CoIrNi2Cu4 (Pc)

This crystal was modelled from CoNiCu2 (P3m1; itself made from Ni by substitution) by making a 2 + 2 superlattice of Co and Ir (11-20) planes.

Method
PBE: plane-wave DFT (VASP), gave the structure
PET-OMat-S: machine-learned potential, relaxed for itself

Computing times, on virtual CPUs of a shared server
Method | k-points | One run
PBE (VASP) | 8×7×4 | 8 min on 16 CPUs
PET-OMat-S | n/a | under 1 s on 1 CPU
One run is the wall time to compute the 16-atom cell from scratch, at fixed geometry with those k-points, plus any analysis of its bands, orbitals and charges, which differs between methods.

The density of states is a broadened average over interpolated bands, and can be 20% or more from the value at the Fermi level itself. The spins were started parallel, and another order may lie lower.

Structure
The crystal is monoclinic, Pc (No. 7), with a = 8.420 Å, b = 5.111 Å, c = 4.460 Å, β = 90.0°. Its sites are Ir 2a (0.870, 0.132, 0.836); Co 2a (0.867, 0.380, 0.335); Ni 2a (0.624, 0.128, 0.168), 2a (0.626, 0.622, 0.164); Cu 2a (0.130, 0.126, 0.166), 2a (0.127, 0.623, 0.164), 2a (0.379, 0.126, 0.834), 2a (0.378, 0.375, 0.334).

Stability
At 0 K, PET-OMat-S finds no imaginary vibration in a supercell of 64 atoms. In PBE it is unstable against its elements.

Properties
Property | Method and value
Formation energy (eV/atom) | PBE gives 0.045, PET-OMat-S gives 0.045
Spin moment per atom (μB) | PBE gives 0.38
Volume per atom (Å³) | PBE gives 12.00, PET-OMat-S gives 11.86
Bulk modulus (GPa) | PET-OMat-S gives 173
Density of states within 0.4 eV of E_F (states/eV per atom) | PBE gives 0.94

It has no band gap in PBE, and the states at the Fermi level are mainly Ni d and Co d.